Relaxed structures: Cd5STe4

Films of Cd5STe4 with (100) faces were cut to different thicknesses. Each has the bulk's composition, and bare surfaces. Indices refer to the conventional cell of the ordered crystal (I-4m2). On the cubic axes of the simpler crystal in which S and Te aren't told apart, (100) is of the type {110}. The in-plane lattice was held at the bulk's, and all atoms relaxed.

Cd5STe4 (I-4m2), relaxed in HSE06:
{"group": "I-4m2", "cell": {"a": 4.555, "c": 31.956}, "sites": [["Cd", "2b", 0, 0, 0.5], ["Cd", "4e", 0, 0, 0.1051], ["Cd", "4e", 0, 0, 0.2904], ["S", "2c", 0, 0.5, 0.25], ["Te", "4f", 0, 0.5, 0.0525], ["Te", "4f", 0, 0.5, 0.6574]]}

The (100) surface of Cd5STe4 (I-4m2), 4.5 Å film, relaxed in HSE06:
20
Lattice="4.5552 0 0 0 31.9565 0 0 0 15.2571" pbc="T T F"
Te 0 27.091 5.997
Te 0 1.366 6.077
Te 0 20.37 6.061
Te 0 14.184 6.179
Cd 2.278 25.8 6.911
S 0 7.696 7.127
Cd 2.278 0.212 7.185
Cd 2.278 13.043 7.295
Cd 2.278 19.318 7.255
Cd 0 22.715 7.518
Cd 2.278 6.737 7.739
Cd 0 3.339 8.002
Cd 0 29.021 7.962
Cd 0 16.19 8.072
S 2.278 23.674 8.13
Cd 0 9.822 8.347
Te 2.278 30.162 9.078
Te 2.278 4.391 9.197
Te 2.278 17.344 9.18
Te 2.278 11.113 9.26

The (100) surface of Cd5STe4 (I-4m2), 4.5 Å film, relaxed in PBEsol:
20
Lattice="4.5083 0 0 0 31.5503 0 0 0 15.2571" pbc="T T F"
Te 0 26.733 6.002
Te 0 1.351 6.069
Te 0 20.113 6.058
Te 0 14.005 6.176
Cd 2.254 25.464 6.946
S 0 7.593 7.068
Cd 2.254 0.218 7.201
Cd 2.254 12.885 7.316
Cd 2.254 19.073 7.266
Cd 0 22.428 7.531
Cd 2.254 6.653 7.726
Cd 0 28.66 7.942
Cd 0 3.298 7.991
Cd 0 15.994 8.056
S 2.254 23.369 8.189
Cd 0 9.689 8.311
Te 2.254 29.78 9.081
Te 2.254 4.338 9.199
Te 2.254 17.126 9.188
Te 2.254 10.958 9.256

The (100) surface of Cd5STe4 (I-4m2), 4.5 Å film, relaxed in r2SCAN:
20
Lattice="4.5564 0 0 0 31.8507 0 0 0 15.2571" pbc="T T F"
Te 0 26.988 6.002
Te 0 1.357 6.063
Te 0 20.299 6.058
Te 0 14.139 6.17
Cd 2.278 25.713 6.943
S 0 7.66 7.091
Cd 2.278 0.222 7.196
Cd 2.278 13.014 7.308
Cd 2.278 19.258 7.268
Cd 0 22.642 7.528
Cd 2.278 6.716 7.729
Cd 0 28.939 7.949
Cd 0 3.332 7.989
Cd 0 16.148 8.061
S 2.278 23.585 8.166
Cd 0 9.788 8.314
Te 2.278 30.064 9.087
Te 2.278 4.374 9.199
Te 2.278 17.283 9.194
Te 2.278 11.062 9.255

The (100) surface of Cd5STe4 (I-4m2), 6.8 Å film, relaxed in HSE06:
30
Lattice="4.5552 0 0 0 31.9565 0 0 0 17.5142" pbc="T T F"
Te 0 21.048 6.229
Te 0 1.585 6.264
Te 0 14.438 6.26
Te 0 26.872 6.276
S 0 7.89 6.572
Cd 2.278 0.169 6.927
Cd 2.278 6.835 6.928
Cd 2.278 13.019 6.914
Cd 2.278 19.639 6.905
Cd 2.278 25.496 7.002
Cd 0 2.956 8.757
Te 2.278 4.696 8.757
Cd 0 9.191 8.757
Te 2.278 10.918 8.757
Cd 0 15.795 8.757
Te 2.278 17.546 8.757
Cd 0 22.343 8.757
S 2.278 23.699 8.757
Cd 0 28.264 8.757
Te 2.278 30.013 8.757
Cd 2.278 25.496 10.513
Cd 2.278 0.169 10.587
Cd 2.278 6.835 10.586
Cd 2.278 13.019 10.6
Cd 2.278 19.639 10.609
S 0 7.89 10.942
Te 0 1.585 11.25
Te 0 26.872 11.239
Te 0 14.438 11.254
Te 0 21.048 11.285

The (100) surface of Cd5STe4 (I-4m2), 6.8 Å film, relaxed in PBEsol:
30
Lattice="4.5083 0 0 0 31.5503 0 0 0 17.5142" pbc="T T F"
Te 0 20.791 6.237
Te 0 1.58 6.273
Te 0 14.26 6.268
Te 0 26.537 6.282
S 0 7.81 6.561
Cd 2.254 0.185 6.984
Cd 2.254 6.767 6.979
Cd 2.254 12.863 6.969
Cd 2.254 19.404 6.962
Cd 2.254 25.183 7.052
Cd 0 2.896 8.757
Te 2.254 4.618 8.757
Cd 0 9.045 8.757
Te 2.254 10.751 8.757
Cd 0 15.564 8.757
Te 2.254 17.297 8.757
Cd 0 22.032 8.757
S 2.254 23.369 8.757
Cd 0 27.877 8.757
Te 2.254 29.609 8.757
Cd 2.254 0.185 10.53
Cd 2.254 6.767 10.535
Cd 2.254 12.863 10.545
Cd 2.254 25.183 10.462
Cd 2.254 19.404 10.552
S 0 7.81 10.953
Te 0 1.58 11.241
Te 0 14.26 11.246
Te 0 26.537 11.232
Te 0 20.791 11.277

The (100) surface of Cd5STe4 (I-4m2), 6.8 Å film, relaxed in r2SCAN:
30
Lattice="4.5564 0 0 0 31.8507 0 0 0 17.5142" pbc="T T F"
Te 0 20.994 6.218
Te 0 1.581 6.258
Te 0 14.394 6.254
Te 0 26.772 6.265
S 0 7.87 6.558
Cd 2.278 6.827 6.946
Cd 2.278 12.988 6.941
Cd 2.278 19.6 6.928
Cd 2.278 0.178 6.954
Cd 2.278 25.408 7.016
Cd 0 2.932 8.757
Te 2.278 4.673 8.757
Cd 0 9.141 8.757
Te 2.278 10.865 8.757
Cd 0 15.733 8.757
Te 2.278 17.486 8.757
Cd 0 22.257 8.757
S 2.278 23.6 8.757
Cd 0 28.142 8.757
Te 2.278 29.894 8.757
Cd 2.278 25.408 10.498
Cd 2.278 0.178 10.56
Cd 2.278 6.827 10.568
Cd 2.278 12.988 10.573
Cd 2.278 19.6 10.586
S 0 7.87 10.957
Te 0 26.772 11.249
Te 0 1.581 11.256
Te 0 14.394 11.26
Te 0 20.994 11.297

The (100) surface of Cd5STe4 (I-4m2), 9.0 Å film, relaxed in HSE06:
40
Lattice="4.5552 0 0 0 31.9565 0 0 0 19.7712" pbc="T T F"
Te 0 1.404 5.875
S 0 8.025 6.194
Te 0 14.602 6.253
Te 0 26.583 6.449
Cd 2.278 6.999 6.603
Te 0 21.111 6.619
Cd 2.278 0.138 6.815
Cd 2.278 13.21 6.988
Cd 2.278 19.746 7.411
Cd 2.278 25.408 7.502
Cd 0 3.09 8.113
Te 2.278 4.78 8.31
Cd 0 9.332 8.344
Cd 0 28.404 8.57
Te 2.278 10.997 8.663
Cd 0 15.922 8.726
Te 2.278 30.108 8.757
Cd 0 22.413 9.105
Te 2.278 17.583 9.154
S 2.278 23.731 9.35
S 0 7.753 10.422
Te 0 1.605 10.617
Cd 2.278 6.434 10.666
Te 0 14.129 11.014
Cd 2.278 31.9 11.045
Te 0 26.976 11.108
Cd 2.278 12.426 11.201
Cd 2.278 25.31 11.427
Te 0 20.758 11.462
Cd 2.278 19.068 11.658
Cd 0 9.429 12.269
Cd 0 3.768 12.36
Cd 0 29.188 12.783
Cd 0 16.116 12.956
Te 2.278 5.133 13.153
Cd 0 22.978 13.168
Te 2.278 10.605 13.322
Te 2.278 30.581 13.518
S 2.278 24.003 13.577
Te 2.278 17.383 13.896

The (100) surface of Cd5STe4 (I-4m2), 9.0 Å film, relaxed in PBEsol:
40
Lattice="4.5083 0 0 0 31.5503 0 0 0 19.7712" pbc="T T F"
Te 0 1.39 5.892
S 0 7.946 6.205
Te 0 14.426 6.274
Te 0 26.23 6.461
Te 0 20.857 6.63
Cd 2.254 6.935 6.679
Cd 2.254 0.157 6.878
Cd 2.254 13.06 7.06
Cd 2.254 19.519 7.472
Cd 2.254 25.092 7.559
Cd 0 3.034 8.128
Te 2.254 4.707 8.334
Cd 0 9.205 8.359
Cd 0 28.028 8.569
Te 2.254 10.849 8.697
Cd 0 15.708 8.737
Te 2.254 29.713 8.778
Cd 0 22.113 9.11
Te 2.254 17.351 9.173
S 2.254 23.407 9.37
S 0 7.632 10.402
Te 0 1.576 10.598
Cd 2.254 6.338 10.662
Te 0 13.938 10.993
Cd 2.254 31.483 11.034
Te 0 26.624 11.074
Cd 2.254 12.253 11.202
Te 0 20.482 11.438
Cd 2.254 24.98 11.412
Cd 2.254 18.81 11.643
Cd 0 9.317 12.213
Cd 0 3.744 12.3
Cd 0 28.835 12.712
Cd 0 15.932 12.893
Te 2.254 5.082 13.142
Cd 0 22.711 13.092
Te 2.254 10.455 13.31
Te 2.254 30.201 13.497
S 2.254 23.721 13.566
Te 2.254 17.165 13.879

The (100) surface of Cd5STe4 (I-4m2), 9.0 Å film, relaxed in r2SCAN:
40
Lattice="4.5564 0 0 0 31.8507 0 0 0 19.7712" pbc="T T F"
Te 0 1.398 5.868
S 0 8.008 6.18
Te 0 14.557 6.246
Te 0 26.472 6.437
Cd 2.278 7 6.629
Te 0 21.06 6.607
Cd 2.278 0.156 6.843
Cd 2.278 13.183 7.021
Cd 2.278 19.711 7.437
Cd 2.278 25.32 7.521
Cd 0 3.071 8.114
Te 2.278 4.76 8.31
Cd 0 9.292 8.341
Cd 0 28.292 8.559
Te 2.278 10.951 8.671
Cd 0 15.862 8.725
Te 2.278 29.995 8.761
Cd 0 22.333 9.106
Te 2.278 17.524 9.155
S 2.278 23.637 9.363
S 0 7.711 10.408
Te 0 1.599 10.617
Cd 2.278 6.408 10.666
Te 0 14.07 11.01
Cd 2.278 31.787 11.047
Te 0 26.876 11.1
Cd 2.278 12.367 11.212
Cd 2.278 25.218 11.43
Te 0 20.685 11.461
Cd 2.278 18.996 11.658
Cd 0 3.785 12.334
Cd 0 9.394 12.25
Cd 0 29.109 12.75
Cd 0 16.081 12.928
Cd 0 22.926 13.142
Te 2.278 5.134 13.164
Te 2.278 10.547 13.334
Te 2.278 30.482 13.525
S 2.278 23.933 13.591
Te 2.278 17.324 13.903
